Relaxed structures from a DFT study of interstitial N in HfO2 (P21/c)

They can include metastable forms and reference structures, such as a clean host or a free molecule. Learned potentials proposed many of the starting structures, and made any amorphous part.

A periodic cell (Hf24NO48, charge -2, atomic moments summing to 0.8 μB), relaxed in r2SCAN:
73
Lattice="5.9776 -5.1817 -5.2301 5.9776 5.1817 -5.2301 3.3847 0 10.4407" pbc="T T T"
O 8.487 0.895 -6.995
Hf 10.218 -0.176 -6.748
Hf 7.329 -2.784 -6.349
Hf 7.312 2.425 -6.293
O 9.056 -1.721 -6.063
O 10.877 1.274 -5.324
O 6.213 -1.228 -5.077
O 11.347 -1.24 -5.089
O 6.242 3.966 -5.111
O 8.036 -3.417 -4.41
O 8.091 1.742 -4.386
Hf 9.777 -2.366 -4.117
Hf 9.787 2.827 -4.118
Hf 6.881 0.249 -3.714
Hf 12.007 0.221 -3.676
O 8.604 -0.846 -3.432
O 5.327 -3.805 -2.704
O 5.277 1.312 -2.72
O 10.436 1.347 -2.725
O 5.835 -1.316 -2.474
O 10.898 -1.343 -2.473
O 5.79 3.856 -2.48
O 7.618 -4.298 -1.807
O 7.625 0.904 -1.836
O 12.725 0.869 -1.776
O 2.477 0.78 -1.684
Hf 4.243 -0.24 -1.486
Hf 9.347 -0.192 -1.53
Hf 14.476 -0.203 -1.503
Hf 6.479 -2.792 -1.062
Hf 6.452 2.401 -1.11
O 8.163 -1.693 -0.795
O 8.158 3.51 -0.817
O 3.081 -1.737 -0.749
O 4.885 1.288 -0.116
O 9.986 1.329 -0.138
O 5.376 -1.244 0.115
O 10.405 -1.12 0.091
O 7.24 1.721 0.7
O 7.209 -3.448 0.835
O 12.284 1.777 0.808
Hf 8.967 -2.346 1.125
Hf 8.928 2.85 1.075
Hf 0.882 0.224 1.522
Hf 6.034 0.277 1.483
Hf 11.134 0.263 1.542
O 7.714 -0.87 1.824
O 2.617 -0.847 1.804
O 12.956 -0.653 1.773
O 7.719 4.302 1.839
O 9.507 -3.838 2.545
O 4.412 1.316 2.478
O 9.576 1.388 2.481
O 4.943 -1.314 2.734
O 10.041 3.878 2.73
O 10 -1.252 2.774
O 6.825 1.077 3.152
Hf 3.372 -0.182 3.697
Hf 8.37 -0.113 3.744
Hf 5.584 -2.777 4.15
Hf 5.614 2.347 4.297
O 7.293 -1.694 4.429
O 7.294 3.469 4.468
O 9.122 -3.895 5.119
O 3.943 1.276 5.099
O 9.229 1.305 5.096
O 4.499 -1.212 5.343
O 6.768 0.921 5.473
Hf 8.059 -2.352 6.326
Hf 7.853 2.736 6.339
N 5.804 2.379 6.572
Hf 5.244 0.293 6.768
O 6.846 -0.976 7.166

A periodic cell (Hf24NO48, charge -2, atomic moments summing to 0.9 μB), relaxed in r2SCAN:
73
Lattice="5.9776 -5.1817 -5.2301 5.9776 5.1817 -5.2301 3.3847 0 10.4407" pbc="T T T"
O 8.485 0.831 -7.066
Hf 10.222 -0.207 -6.755
Hf 7.312 -2.771 -6.315
Hf 7.343 2.362 -6.35
O 9.031 -1.699 -6.054
O 10.891 1.272 -5.387
O 6.228 -1.216 -5.144
O 11.359 -1.195 -5.119
O 6.276 3.944 -5.121
O 8.093 1.714 -4.497
O 7.967 -3.316 -4.377
Hf 9.807 -2.396 -4.165
Hf 6.916 0.243 -3.737
Hf 12 0.258 -3.734
O 8.651 -0.81 -3.457
O 8.373 4.007 -3.18
O 5.352 -3.851 -2.761
O 5.361 1.35 -2.782
O 10.469 1.407 -2.778
O 5.835 -1.318 -2.535
O 10.957 -1.292 -2.514
O 5.768 3.865 -2.495
O 7.692 -4.298 -1.852
O 7.684 0.914 -1.854
O 2.502 0.887 -1.793
O 12.762 0.908 -1.823
Hf 9.374 -0.192 -1.575
Hf 14.476 -0.191 -1.54
Hf 4.246 -0.165 -1.448
Hf 6.48 -2.793 -1.14
Hf 6.511 2.397 -1.108
O 3.138 -1.863 -0.966
O 8.243 -1.728 -0.866
O 8.167 3.55 -0.693
O 10.026 1.273 -0.155
N 4.971 1.379 -0.156
O 5.615 -1.369 0.069
O 10.509 -1.24 0.095
O 3.739 -0.066 0.631
O 7.265 -3.502 0.75
O 7.271 1.697 0.799
O 12.325 1.747 0.789
Hf 3.806 -2.241 0.995
Hf 8.914 -2.348 1.059
Hf 8.911 2.831 1.101
Hf 0.973 0.221 1.533
Hf 5.917 0.235 1.452
Hf 11.159 0.226 1.489
O 7.733 -0.869 1.778
O 12.867 -0.854 1.761
O 7.737 4.324 1.834
O 9.568 -3.82 2.479
O 9.591 1.344 2.469
O 4.453 1.415 2.573
O 4.935 -1.283 2.731
O 10.06 -1.316 2.696
O 10.067 3.869 2.719
O 6.767 0.901 3.387
Hf 8.46 -0.192 3.643
Hf 3.389 -0.222 3.718
Hf 5.599 -2.783 4.115
Hf 5.602 2.397 4.13
O 7.315 -1.698 4.401
O 7.333 3.485 4.407
O 9.129 -3.906 5.079
O 4.055 1.256 5.125
O 9.132 1.28 5.061
O 4.537 -1.247 5.342
O 6.354 1.75 6.027
Hf 8.068 -2.333 6.305
Hf 8.085 2.825 6.295
Hf 5.187 0.238 6.749
O 6.894 -0.831 6.995

A periodic cell (Hf24NO48, charge -3), relaxed in r2SCAN:
73
Lattice="5.9776 -5.1817 -5.2301 5.9776 5.1817 -5.2301 3.3847 0 10.4407" pbc="T T T"
O 8.424 0.622 -7.017
Hf 10.287 -0.22 -6.846
Hf 7.71 2.475 -6.429
Hf 7.334 -2.854 -6.346
O 9.102 -1.839 -6.095
O 10.868 1.193 -5.339
O 11.397 -1.311 -5.15
O 6.289 -1.322 -5.142
O 6.201 3.876 -5.146
O 8.12 -3.54 -4.471
O 8.161 1.675 -4.535
Hf 9.8 -2.431 -4.218
Hf 9.8 2.832 -4.104
Hf 4.619 -2.456 -4.016
Hf 6.89 0.184 -3.786
Hf 12.025 0.166 -3.744
O 8.647 -0.905 -3.49
N 5.433 -3.979 -2.767
O 5.357 1.288 -2.764
O 10.481 1.297 -2.747
O 10.938 -1.375 -2.546
O 5.91 -1.318 -2.535
O 5.834 3.73 -2.529
O 3.516 -2.315 -2.142
O 2.528 0.859 -1.928
O 7.697 0.88 -1.897
O 7.754 -4.304 -1.82
O 12.775 0.798 -1.849
Hf 4.145 -0.375 -1.637
Hf 9.354 -0.265 -1.582
Hf 6.416 -2.888 -1.184
Hf 6.46 2.296 -1.123
O 8.176 -1.744 -0.854
O 8.161 3.425 -0.727
O 2.801 -1.165 -0.285
O 4.937 1.166 -0.159
O 9.999 1.203 -0.173
O 5.372 -1.357 0.086
O 10.486 -1.302 0.059
O 7.223 -3.534 0.756
O 7.233 1.637 0.788
O 12.287 1.644 0.754
Hf 8.907 -2.418 1.031
Hf 8.953 2.743 1.082
Hf 0.965 0.141 1.494
Hf 11.142 0.125 1.499
Hf 6.041 0.156 1.48
O 12.885 -0.923 1.72
O 7.754 -0.925 1.776
O 7.768 4.246 1.787
O 2.559 -1.096 2.078
O 9.56 -3.887 2.428
O 4.489 1.28 2.443
O 9.595 1.279 2.436
O 4.987 -1.368 2.716
O 10.05 -1.404 2.676
O 10.123 3.839 2.671
O 6.781 0.8 3.403
Hf 3.378 -0.294 3.735
Hf 8.528 -0.263 3.713
Hf 8.544 4.907 3.669
Hf 5.649 -2.874 4.109
Hf 5.622 2.342 4.075
O 7.33 3.407 4.33
O 7.362 -1.825 4.354
O 9.183 -3.981 5.029
O 4.053 1.225 5.073
O 9.151 1.197 5.084
O 4.543 -1.316 5.316
O 6.297 1.806 5.97
Hf 8.106 2.739 6.249
O 7.043 -0.599 6.687
Hf 5.209 0.224 6.651

A periodic cell (Hf24NO48, charge -2, atomic moments summing to 0.9 μB), relaxed in r2SCAN:
73
Lattice="5.9776 -5.1817 -5.2301 5.9776 5.1817 -5.2301 3.3847 0 10.4407" pbc="T T T"
O 8.4 0.709 -7.012
Hf 10.246 -0.219 -6.797
Hf 7.35 -2.857 -6.367
Hf 7.378 2.348 -6.327
O 9.081 -1.796 -6.084
O 10.864 1.148 -5.284
O 6.268 -1.297 -5.164
O 11.39 -1.324 -5.147
O 6.199 3.88 -5.127
O 8.121 -3.531 -4.489
O 8.128 1.683 -4.487
Hf 9.808 -2.42 -4.207
Hf 4.682 -2.449 -4.074
Hf 9.805 2.79 -4.145
Hf 6.916 0.179 -3.771
Hf 12.016 0.171 -3.729
O 8.675 -0.888 -3.494
N 5.412 -3.992 -2.786
O 5.347 1.295 -2.79
O 10.467 1.315 -2.735
O 6.046 -1.245 -2.565
O 10.944 -1.371 -2.534
O 5.814 3.763 -2.52
O 4.184 -2.549 -1.983
O 2.555 0.861 -1.903
O 7.7 0.89 -1.882
O 7.709 -4.311 -1.84
O 12.77 0.825 -1.837
Hf 4.24 -0.372 -1.633
Hf 9.35 -0.264 -1.571
Hf 6.352 -2.851 -1.18
Hf 6.458 2.308 -1.134
O 8.167 -1.746 -0.855
O 8.171 3.428 -0.795
O 2.825 -1.432 -0.582
O 4.927 1.162 -0.178
O 10.001 1.207 -0.151
O 5.371 -1.33 0.101
O 10.492 -1.298 0.066
O 7.202 -3.518 0.751
O 7.218 1.662 0.775
O 12.3 1.681 0.787
Hf 8.892 -2.421 1.012
Hf 8.932 2.76 1.059
Hf 0.97 0.167 1.486
Hf 6.032 0.169 1.484
Hf 11.129 0.158 1.496
O 7.746 -0.918 1.77
O 12.846 -0.919 1.758
O 7.765 4.263 1.778
O 2.62 -0.993 1.91
O 9.566 -3.893 2.431
O 4.483 1.296 2.445
O 9.561 1.294 2.448
O 4.972 -1.363 2.711
O 10.045 -1.398 2.668
O 10.094 3.808 2.689
O 6.784 0.822 3.387
Hf 3.366 -0.263 3.699
Hf 8.502 -0.281 3.674
Hf 8.518 4.925 3.665
Hf 5.622 -2.849 4.12
Hf 5.615 2.34 4.087
O 7.327 -1.78 4.367
O 7.32 3.425 4.361
O 9.183 -3.966 5.028
O 9.169 1.235 5.05
O 4.046 1.223 5.07
O 4.524 -1.303 5.317
O 6.33 1.73 5.969
Hf 8.062 2.774 6.286
Hf 5.183 0.206 6.692
O 6.95 -0.762 6.851

A periodic cell (Hf48NO96, charge -3), relaxed in r2SCAN:
145
Lattice="-4.249 10.3634 -5.2171 -4.249 -10.3634 -5.2171 -6.8419 0 10.4537" pbc="T T T"
Hf -7.615 0.179 -8.899
O -8.7 -1.374 -7.714
O -6.858 -4.323 -7.036
O -6.962 0.682 -6.964
Hf -10.191 -0.167 -6.719
Hf -7.681 2.539 -6.383
Hf -8.004 -2.806 -6.297
O -6.282 -1.784 -6.039
O -4.514 -9.114 -5.358
O -4.476 -3.926 -5.369
O -6.625 4.098 -5.436
O -9.591 1.265 -5.31
O -4.523 1.274 -5.268
O -4.482 6.417 -5.331
O -9.08 -1.245 -5.096
O -7.208 1.739 -4.485
O -7.269 -3.47 -4.402
O -7.275 6.872 -4.42
Hf -5.568 -2.347 -4.154
Hf -5.542 -7.556 -4.125
Hf -10.672 -2.356 -4.124
Hf -5.575 7.963 -4.13
Hf -5.568 2.894 -4.04
Hf -3.328 -4.905 -3.769
Hf -8.448 -4.953 -3.657
Hf -3.367 0.242 -3.697
Hf -8.441 0.281 -3.737
Hf -8.398 5.339 -3.692
Hf -3.366 5.398 -3.712
O -6.744 -6.07 -3.392
O -11.854 -0.87 -3.399
O -6.737 -0.85 -3.419
O -6.852 4.147 -3.076
O -4.907 -9.013 -2.76
O -10.014 -3.834 -2.703
O -4.939 -3.815 -2.748
O -10.016 1.333 -2.719
O -4.911 1.359 -2.672
O -4.929 6.488 -2.719
O -4.397 -6.456 -2.509
O -9.528 -1.322 -2.489
O -4.436 -1.306 -2.488
O -9.56 3.837 -2.453
O -4.426 3.87 -2.444
O -2.612 -4.241 -1.899
O -7.702 -4.301 -1.792
O -12.832 0.851 -1.797
O -7.685 0.938 -1.84
O -2.603 0.887 -1.8
O -7.679 6.096 -1.784
Hf -5.98 -5.41 -1.511
Hf -11.101 -0.223 -1.506
Hf -6.011 -0.197 -1.515
Hf -6.008 4.957 -1.42
Hf -8.893 -2.801 -1.07
Hf -3.792 -2.805 -1.107
Hf -3.776 2.369 -1.053
Hf -8.87 7.549 -1.069
Hf -8.919 2.383 -1.029
O -7.206 -6.882 -0.793
O -12.296 -1.724 -0.794
O -7.18 -1.7 -0.793
O -2.076 -1.714 -0.8
O -2.069 3.471 -0.794
O -7.156 8.678 -0.783
O -7.215 3.505 -0.654
O -10.448 -3.932 -0.103
O -5.331 -3.916 -0.144
O -10.447 1.237 -0.123
O -5.343 1.258 -0.088
O -10.457 6.444 -0.11
O -5.329 6.46 -0.071
O -9.978 -6.443 0.143
O -4.937 -6.421 0.138
O -9.979 -1.277 0.119
O -4.86 -1.253 0.127
O -9.989 3.909 0.162
O -4.859 3.924 0.166
O -8.143 -8.653 0.812
O -13.259 -3.489 0.813
O -8.133 -3.48 0.813
O -13.321 1.682 0.805
O -8.115 1.681 0.813
O -3.025 1.721 0.816
O -8.131 6.898 0.818
Hf -6.412 -7.567 1.081
Hf -11.549 -2.379 1.093
Hf -6.408 -2.392 1.102
Hf -6.449 2.81 1.14
Hf -11.662 2.791 1.273
Hf -9.314 -4.979 1.543
Hf -4.189 0.206 1.543
O -12.576 4.661 1.518
Hf -9.348 0.237 1.553
Hf -9.369 5.387 1.553
O -7.617 -6.071 1.837
O -12.736 -0.903 1.805
O -7.578 -0.908 1.83
O -2.48 -0.87 1.805
O -7.617 4.314 1.855
O -10.901 -3.879 2.488
O -5.737 -3.878 2.477
N -10.833 1.281 2.539
O -5.746 1.325 2.518
O -10.878 6.573 2.511
O -10.424 -6.526 2.734
O -10.402 -1.391 2.715
O -5.253 -1.349 2.736
O -10.414 9.052 2.749
O -10.357 3.927 2.778
O -5.301 3.85 2.76
O -12.764 2.948 3.132
O -8.491 0.902 3.435
O -3.44 0.88 3.423
O -8.566 6.076 3.429
O -8.589 -4.324 3.45
Hf -11.98 -5.407 3.691
Hf -6.852 -0.224 3.692
Hf -11.944 -0.148 3.675
Hf -12.111 4.868 3.66
Hf -6.883 4.96 3.721
Hf -6.881 -5.45 3.751
Hf -9.751 -8.006 4.137
Hf -9.753 -2.786 4.123
Hf -9.819 2.347 4.111
Hf -9.781 7.536 4.141
Hf -4.637 2.368 4.153
O -8.04 -6.968 4.407
O -8.022 -1.721 4.407
O -8.042 3.465 4.433
O -6.199 1.252 5.12
O -10.841 -6.439 5.334
O -10.84 -1.219 5.332
O -5.723 -1.255 5.355
O -10.881 3.883 5.37
O -10.857 9.088 5.353
O -9.087 -3.302 6.036
O -9.012 1.699 6.026
Hf -7.305 -2.357 6.32
Hf -7.315 2.797 6.296
Hf -5.075 0.216 6.755
O -8.47 -0.839 7.037
O -8.496 4.287 7.037
O -6.643 1.333 7.714
Hf -7.737 -0.217 8.929

A periodic cell (Hf48NO96, charge -1), relaxed in r2SCAN:
145
Lattice="-4.249 10.3634 -5.2171 -4.249 -10.3634 -5.2171 -6.8419 0 10.4537" pbc="T T T"
Hf -7.59 0.229 -8.926
O -8.68 -1.329 -7.71
O -6.858 -4.313 -7.016
O -6.854 0.888 -7.032
Hf -10.249 -0.214 -6.734
Hf -8.028 -2.805 -6.301
Hf -8.036 2.377 -6.288
O -6.313 -1.714 -6.024
O -6.337 3.472 -5.965
O -4.47 -9.092 -5.341
O -4.483 -3.917 -5.344
O -9.605 1.261 -5.321
O -4.494 1.262 -5.328
O -4.489 6.445 -5.323
O -9.111 -1.253 -5.097
O -7.287 -3.461 -4.411
O -7.294 1.715 -4.399
O -7.284 6.915 -4.405
Hf -5.581 -7.56 -4.128
Hf -10.68 -2.375 -4.128
Hf -5.568 -2.373 -4.135
Hf -5.575 2.806 -4.118
Hf -5.567 7.997 -4.129
Hf -8.465 -4.967 -3.689
Hf -3.348 -4.981 -3.678
Hf -8.47 0.218 -3.678
Hf -3.347 0.218 -3.693
Hf -8.458 5.398 -3.693
Hf -3.355 5.398 -3.686
O -6.756 -6.058 -3.405
O -11.85 -0.872 -3.419
O -6.749 -0.871 -3.411
O -6.738 4.322 -3.404
O -4.918 -9.033 -2.726
O -4.915 -3.852 -2.729
O -10.034 -3.849 -2.719
O -10.04 1.327 -2.709
O -4.918 1.329 -2.718
O -4.919 6.521 -2.718
O -4.453 -6.522 -2.471
O -9.553 -1.335 -2.484
O -4.439 -1.336 -2.488
O -4.439 3.843 -2.485
O -9.507 3.861 -2.515
O -7.721 -4.313 -1.808
O -2.603 -4.289 -1.793
O -12.93 0.707 -1.763
O -7.723 0.876 -1.797
O -2.604 0.872 -1.803
O -7.717 6.054 -1.794
Hf -6.009 -5.402 -1.513
Hf -11.134 -0.235 -1.501
Hf -6.011 -0.213 -1.522
Hf -6.009 4.961 -1.512
O -11.811 2.895 -1.245
Hf -8.899 -2.808 -1.085
Hf -3.777 -2.8 -1.08
Hf -8.924 2.375 -1.07
Hf -3.788 2.368 -1.081
Hf -8.893 7.558 -1.077
O -7.18 -6.909 -0.789
O -12.282 -1.766 -0.798
O -7.179 -1.715 -0.81
O -2.063 -1.703 -0.795
O -7.18 3.452 -0.803
O -2.089 3.46 -0.806
O -7.171 8.641 -0.802
O -10.468 -3.938 -0.107
O -5.344 -3.923 -0.119
O -10.394 1.164 -0.067
O -5.356 1.253 -0.109
O -10.451 6.444 -0.11
O -5.346 6.438 -0.112
O -9.985 -6.442 0.122
O -4.875 -6.436 0.123
O -9.98 -1.3 0.138
O -4.87 -1.253 0.125
O -9.935 3.928 0.124
O -4.87 3.924 0.123
O -8.168 -8.63 0.848
O -13.274 -3.47 0.824
O -8.14 -3.461 0.761
O -13.22 1.689 0.781
O -8.14 1.719 0.824
O -3.048 1.713 0.808
O -8.144 6.904 0.815
Hf -11.561 2.863 1.03
Hf -6.448 -7.542 1.12
Hf -11.556 -2.381 1.102
Hf -6.439 -2.371 1.084
Hf -6.441 2.804 1.091
Hf -9.335 -4.935 1.521
Hf -9.333 0.212 1.543
Hf -4.221 0.215 1.536
Hf -9.328 5.399 1.533
O -7.605 -5.993 1.77
O -12.728 -0.875 1.819
O -7.609 -0.88 1.819
O -2.497 -0.864 1.813
O -7.603 4.317 1.81
O -12.795 4.24 1.974
O -10.916 -3.848 2.504
O -5.761 -3.826 2.487
O -10.898 1.339 2.519
O -5.779 1.337 2.503
O -10.904 6.501 2.507
O -10.414 -6.505 2.731
O -10.419 -1.334 2.743
O -5.296 -1.326 2.74
O -5.296 3.845 2.736
O -10.412 3.858 2.73
O -10.432 9.002 2.731
O -8.529 -4.151 3.302
O -8.579 0.876 3.427
O -3.472 0.871 3.431
O -8.588 6.045 3.428
Hf -11.983 -5.407 3.719
Hf -6.867 -5.373 3.664
Hf -11.977 -0.2 3.704
Hf -6.87 -0.217 3.708
Hf -11.988 4.949 3.733
Hf -6.869 4.955 3.703
Hf -9.698 -7.968 4.15
Hf -9.758 -2.805 4.139
Hf -9.771 2.37 4.133
Hf -9.768 7.544 4.146
Hf -4.649 2.376 4.152
O -8.049 3.459 4.421
O -8.061 -1.686 4.457
N -8.34 -6.414 4.716
O -6.216 1.254 5.106
O -5.732 -1.264 5.347
O -10.838 9.114 5.349
O -10.916 -6.431 5.379
O -10.849 -1.247 5.356
O -10.846 3.923 5.357
O -9 -3.507 6.016
O -9.021 1.718 6.032
Hf -7.304 -2.384 6.315
Hf -7.3 2.808 6.317
Hf -5.085 0.203 6.758
O -8.486 -0.884 7.047
O -8.486 4.304 7.042
O -6.661 1.337 7.706
Hf -7.717 -0.204 8.926

A periodic cell (Hf48NO96, charge +1), relaxed in r2SCAN:
145
Lattice="-4.249 10.3634 -5.2171 -4.249 -10.3634 -5.2171 -6.8419 0 10.4537" pbc="T T T"
Hf -7.52 0.182 -8.989
O -8.69 -1.337 -7.72
O -6.842 0.848 -7.054
O -6.858 -4.287 -7.042
Hf -10.242 -0.21 -6.753
Hf -8.039 -2.79 -6.303
Hf -8.029 2.343 -6.338
O -6.325 -1.714 -5.988
O -6.318 3.436 -6.044
O -4.484 -9.121 -5.358
O -4.495 -3.93 -5.333
O -9.601 1.26 -5.342
O -4.482 1.254 -5.338
O -4.538 6.402 -5.335
O -9.117 -1.249 -5.103
O -7.292 -3.466 -4.407
O -7.277 1.711 -4.436
O -7.314 6.902 -4.414
Hf -5.584 -7.578 -4.119
Hf -10.686 -2.365 -4.133
Hf -5.578 -2.376 -4.125
Hf -5.571 2.808 -4.137
Hf -5.608 7.994 -4.114
Hf -8.464 -4.962 -3.688
Hf -3.364 -4.959 -3.688
Hf -8.435 0.219 -3.715
Hf -3.36 0.222 -3.698
Hf -8.471 5.392 -3.7
Hf -3.354 5.397 -3.701
O -6.753 -6.065 -3.404
O -11.84 -0.85 -3.369
O -6.743 -0.865 -3.406
O -6.749 4.307 -3.418
O -4.904 -9.053 -2.753
O -4.934 -3.854 -2.72
O -10.037 -3.842 -2.719
O -10.023 1.339 -2.724
O -4.925 1.341 -2.724
O -4.922 6.516 -2.731
O -4.437 -6.527 -2.501
O -9.504 -1.344 -2.49
O -4.441 -1.334 -2.489
O -9.549 3.847 -2.496
O -4.43 3.853 -2.495
O -7.726 -4.325 -1.79
O -2.628 -4.324 -1.803
O -7.724 0.881 -1.805
O -2.609 0.881 -1.811
O -7.721 6.052 -1.808
O -12.927 0.678 -1.618
Hf -6.004 -5.413 -1.518
Hf -6.006 -0.213 -1.516
Hf -10.945 -0.14 -1.529
Hf -5.991 4.982 -1.529
Hf -8.886 -2.824 -1.084
Hf -3.804 -2.811 -1.084
Hf -8.849 2.418 -1.076
Hf -3.792 2.378 -1.082
Hf -8.889 7.551 -1.092
O -7.192 -6.914 -0.786
O -7.191 -1.715 -0.797
O -2.095 -1.723 -0.815
O -12.507 -1.553 -0.822
O -7.157 3.487 -0.785
O -2.069 3.458 -0.801
O -7.184 8.655 -0.796
N -12.75 -0.186 -0.362
O -10.493 -3.906 -0.113
O -5.374 -3.93 -0.114
O -10.385 1.319 -0.117
O -5.358 1.264 -0.109
O -5.355 6.448 -0.117
O -10.472 6.455 -0.11
O -9.991 -6.43 0.135
O -4.867 -6.444 0.107
O -10.051 -1.257 0.109
O -4.881 -1.253 0.123
O -4.855 3.935 0.125
O -9.984 3.957 0.112
O -8.175 -3.45 0.818
O -8.13 1.736 0.825
O -3.046 1.716 0.808
O -8.158 6.916 0.804
O -8.179 -8.647 0.89
O -13.329 1.866 0.885
Hf -6.436 -7.551 1.08
Hf -6.44 -2.376 1.089
Hf -11.544 2.819 1.094
Hf -6.425 2.822 1.105
Hf -11.53 -2.428 1.152
Hf -9.319 -4.972 1.535
Hf -9.326 0.235 1.531
Hf -4.229 0.221 1.533
Hf -9.33 5.412 1.523
O -7.604 -6.035 1.8
O -7.622 -0.867 1.804
O -2.524 -0.871 1.812
O -7.62 4.329 1.817
O -12.711 4.351 1.786
O -12.751 -1.002 1.908
O -5.791 -3.851 2.497
O -10.902 -3.847 2.514
O -10.912 1.325 2.482
O -5.788 1.338 2.506
O -10.932 6.5 2.499
O -10.432 -6.489 2.746
O -10.399 -1.342 2.738
O -5.315 -1.335 2.731
O -10.416 3.845 2.731
O -5.31 3.848 2.745
O -8.598 -4.327 3.437
O -8.596 0.874 3.415
O -3.478 0.876 3.431
O -8.584 6.118 3.407
Hf -12.016 -5.39 3.714
Hf -6.863 -5.392 3.695
Hf -11.981 -0.234 3.726
Hf -6.88 -0.212 3.689
Hf -12.014 4.934 3.696
Hf -6.883 4.974 3.698
Hf -9.766 2.377 4.144
Hf -9.911 7.489 4.127
Hf -9.827 -7.897 4.19
Hf -9.764 -2.808 4.157
Hf -4.658 2.372 4.152
O -8.023 -6.961 4.367
O -8.047 -1.722 4.419
O -8.052 3.473 4.424
O -6.221 1.247 5.108
O -10.857 -6.436 5.343
O -5.736 -1.256 5.335
O -10.848 3.919 5.346
O -10.913 9.051 5.344
O -10.845 -1.26 5.354
O -9.037 -3.448 6.045
O -9.013 1.721 6.033
O -9.012 6.886 5.974
Hf -7.325 -2.377 6.302
Hf -7.304 2.808 6.315
Hf -5.107 0.157 6.718
O -8.478 -0.855 7.025
O -8.482 4.311 7.037
O -6.582 1.35 7.724
O -6.195 -1.353 7.939
Hf -7.759 -0.222 8.927

A periodic cell (Hf48NO96, charge +3), relaxed in r2SCAN:
145
Lattice="-4.249 10.3634 -5.2171 -4.249 -10.3634 -5.2171 -6.8419 0 10.4537" pbc="T T T"
Hf -7.613 0.213 -8.906
O -8.682 -1.322 -7.714
O -6.841 -4.311 -7.003
O -6.864 0.864 -7.018
Hf -10.26 -0.213 -6.731
Hf -8.046 -2.806 -6.302
Hf -8.041 2.356 -6.276
O -6.325 3.5 -6.101
O -6.308 -1.72 -6.035
O -4.496 1.251 -5.356
O -4.483 -9.123 -5.322
O -4.404 -3.885 -5.275
O -9.612 1.252 -5.316
O -4.489 6.437 -5.311
O -9.104 -1.258 -5.102
O -7.293 -3.459 -4.409
O -7.285 1.727 -4.426
O -7.267 6.861 -4.443
Hf -5.632 -7.611 -4.141
Hf -10.667 -2.381 -4.126
Hf -5.627 -2.318 -4.144
Hf -5.566 2.795 -4.136
Hf -5.579 7.998 -4.112
Hf -8.476 -4.973 -3.697
Hf -8.484 0.223 -3.695
Hf -3.347 0.196 -3.696
Hf -8.464 5.373 -3.689
Hf -3.339 5.392 -3.661
Hf -3.749 -4.996 -3.56
O -6.726 -6.038 -3.406
O -11.85 -0.868 -3.409
O -6.754 -0.84 -3.42
O -6.736 4.295 -3.424
O -4.923 -9.022 -2.712
O -10.051 -3.86 -2.72
O -5.063 -3.809 -2.675
O -10.038 1.329 -2.709
O -4.911 1.326 -2.739
O -4.906 6.519 -2.714
O -4.48 -6.513 -2.452
O -9.54 -1.342 -2.498
O -4.442 -1.345 -2.5
O -9.547 3.847 -2.476
O -4.43 3.837 -2.494
O -2.634 -4.327 -1.935
O -7.774 -4.34 -1.779
O -12.853 0.831 -1.752
O -2.599 0.847 -1.82
O -7.717 0.876 -1.811
O -7.697 6.047 -1.818
Hf -11.111 -0.245 -1.539
Hf -6.014 -0.224 -1.518
Hf -5.989 4.957 -1.525
Hf -6.111 -5.419 -1.441
Hf -8.913 -2.808 -1.075
Hf -3.794 -2.789 -1.05
Hf -8.86 2.384 -1.102
Hf -3.797 2.353 -1.099
Hf -8.846 7.544 -1.107
O -12.238 3.338 -0.888
O -7.22 -6.927 -0.776
O -12.285 -1.752 -0.814
O -7.186 -1.726 -0.796
O -2.072 -1.734 -0.79
O -2.07 3.432 -0.813
O -7.17 3.462 -0.797
O -7.159 8.637 -0.797
O -10.483 -3.934 -0.105
O -5.355 -3.945 -0.095
O -10.444 1.233 -0.118
O -5.363 1.237 -0.114
O -5.346 6.428 -0.112
O -10.401 6.499 -0.108
O -4.892 -6.458 0.135
O -10.011 -6.449 0.126
O -9.986 -1.262 0.113
O -4.865 -1.284 0.12
O -9.989 3.929 0.133
O -4.86 3.91 0.12
O -8.168 -8.626 0.834
O -13.276 -3.464 0.822
O -8.165 -3.471 0.807
O -8.156 1.709 0.805
O -3.065 1.693 0.798
O -8.136 6.895 0.818
O -13.287 1.809 0.881
Hf -11.442 2.618 1.003
Hf -6.445 -7.56 1.121
Hf -11.563 -2.383 1.074
Hf -6.438 -2.411 1.093
Hf -6.429 2.793 1.092
O -12.723 4.48 1.398
Hf -9.338 -4.976 1.521
Hf -9.277 0.181 1.522
Hf -4.237 0.192 1.541
Hf -9.297 5.4 1.525
O -7.608 -6.029 1.808
O -7.619 -0.923 1.85
O -2.513 -0.883 1.817
O -12.718 -0.846 1.792
O -7.638 4.278 1.824
O -5.777 -3.867 2.504
O -10.919 -3.846 2.511
O -10.86 1.282 2.484
O -5.81 1.307 2.505
O -10.944 6.513 2.495
O -5.305 -1.351 2.738
O -10.419 -1.348 2.705
O -10.629 3.833 2.702
O -5.315 3.828 2.728
O -10.384 9.032 2.733
O -10.413 -6.521 2.759
O -8.595 -4.274 3.398
O -8.589 0.846 3.428
O -3.487 0.864 3.423
O -8.632 6.015 3.429
Hf -11.991 -5.42 3.711
Hf -6.879 -5.392 3.701
Hf -12.001 -0.205 3.693
Hf -6.875 -0.228 3.711
Hf -6.875 4.952 3.707
Hf -11.952 5.03 3.825
Hf -9.807 -2.744 4.034
Hf -9.772 -8.001 4.137
Hf -9.77 2.355 4.142
Hf -4.68 2.353 4.141
Hf -9.746 7.557 4.162
O -8.083 3.46 4.425
O -8.066 -1.761 4.508
O -6.232 1.25 5.117
O -10.817 -1.278 5.332
O -5.696 -1.222 5.349
O -10.85 9.096 5.346
O -10.884 -6.43 5.384
O -10.849 3.933 5.354
N -8.171 -5.003 5.745
O -8.836 -3.913 5.971
O -9.023 1.69 6.02
Hf -7.126 -2.281 6.331
Hf -7.314 2.792 6.313
Hf -5.048 0.251 6.769
O -8.503 -0.992 7.058
O -8.475 4.298 7.059
O -6.657 1.322 7.728
Hf -7.738 -0.233 8.937
